Relaxed structures: TaS2

In a sheet of TaS2, every S atom was replaced by O or Se. Each began in the structure of TaS2, and the atoms and the in-plane lattice relaxed within its symmetry.

A sheet of TaO2, unstable to distortion according to a learned potential, relaxed in PBEsol (VASP):
3
Lattice="3.0114 0 0 -1.5057 2.608 0 0 0 15.5387" pbc="T T F"
O 0 1.739 6.648
Ta 0 0 7.769
O 1.506 0.869 8.891

A sheet of TaSe2, held on the lattice of TaS2, relaxed in PBEsol (VASP):
3
Lattice="3.3283 0 0 -1.6642 2.8824 0 0 0 16.0905" pbc="T T F"
Se 0 1.922 6.338
Ta 0 0 8.045
Se 1.664 0.961 9.752
